Relaxed structures: TiSiC2

One point defect at a time was put into TiSiC2: C vacancy (next to 3 Si and 1 Ti); Si vacancy; C-on-Ti antisite. The perfect cell has 64 atoms. Its lattice was held, and the atoms relaxed.

A neutral C vacancy (next to 3 Si and 1 Ti) in TiSiC2 (R3m), 64-atom cell, relaxed in PBEsol:
{"group": "R3m", "cell": {"a": 12.675, "c": 15.987}, "sites": [["C", "3a", 0, 0, 0.5064], ["C", "9b", 0.0007, 0.5004, 0.5067], ["C", "9b", 0.0011, 0.5006, 0.9944], ["C", "9b", 0.0801, 0.1602, 0.1705], ["C", "9b", 0.0832, 0.1664, 0.6621], ["C", "9b", 0.1649, 0.0824, 0.8432], ["C", "9b", 0.166, 0.083, 0.327], ["C", "18c", 0.0009, 0.2531, 0.9952], ["C", "18c", 0.0832, 0.4165, 0.173], ["Si", "3a", 0, 0, 0.6253], ["Si", "9b", 0.0829, 0.1657, 0.2903], ["Si", "9b", 0.1673, 0.3346, 0.9584], ["Si", "9b", 0.1782, 0.0891, 0.9593], ["Si", "18c", 0.0851, 0.4172, 0.2915], ["Ti", "3a", 0, 0, 0.1111], ["Ti", "9b", 0.0833, 0.1667, 0.7922], ["Ti", "9b", 0.1667, 0.0833, 0.457], ["Ti", "9b", 0.1669, 0.3337, 0.4581], ["Ti", "18c", 0.0848, 0.4178, 0.7911]]}

A neutral C-on-Ti antisite in TiSiC2 (R3m), 64-atom cell, relaxed in PBEsol:
{"group": "R3m", "cell": {"a": 12.675, "c": 15.987}, "sites": [["C", "3a", 0, 0, 0.0168], ["C", "3a", 0, 0, 0.1273], ["C", "3a", 0, 0, 0.5064], ["C", "9b", 0.0037, 0.5018, 0.9908], ["C", "9b", 0.0688, 0.1377, 0.1622], ["C", "9b", 0.0833, 0.1666, 0.6626], ["C", "9b", 0.1655, 0.0827, 0.3261], ["C", "9b", 0.1661, 0.083, 0.8446], ["C", "9b", 0.1674, 0.3348, 0.8402], ["C", "18c", 0.0002, 0.2511, 0.9958], ["C", "18c", 0.0835, 0.4157, 0.1719], ["Si", "3a", 0, 0, 0.6257], ["Si", "9b", 0.0812, 0.1623, 0.2853], ["Si", "9b", 0.1649, 0.0825, 0.9649], ["Si", "9b", 0.1669, 0.3339, 0.9591], ["Si", "18c", 0.0831, 0.4164, 0.2913], ["Ti", "9b", 0.0833, 0.1667, 0.7935], ["Ti", "9b", 0.166, 0.083, 0.4557], ["Ti", "9b", 0.167, 0.334, 0.4562], ["Ti", "18c", 0.0002, 0.2466, 0.1243]]}
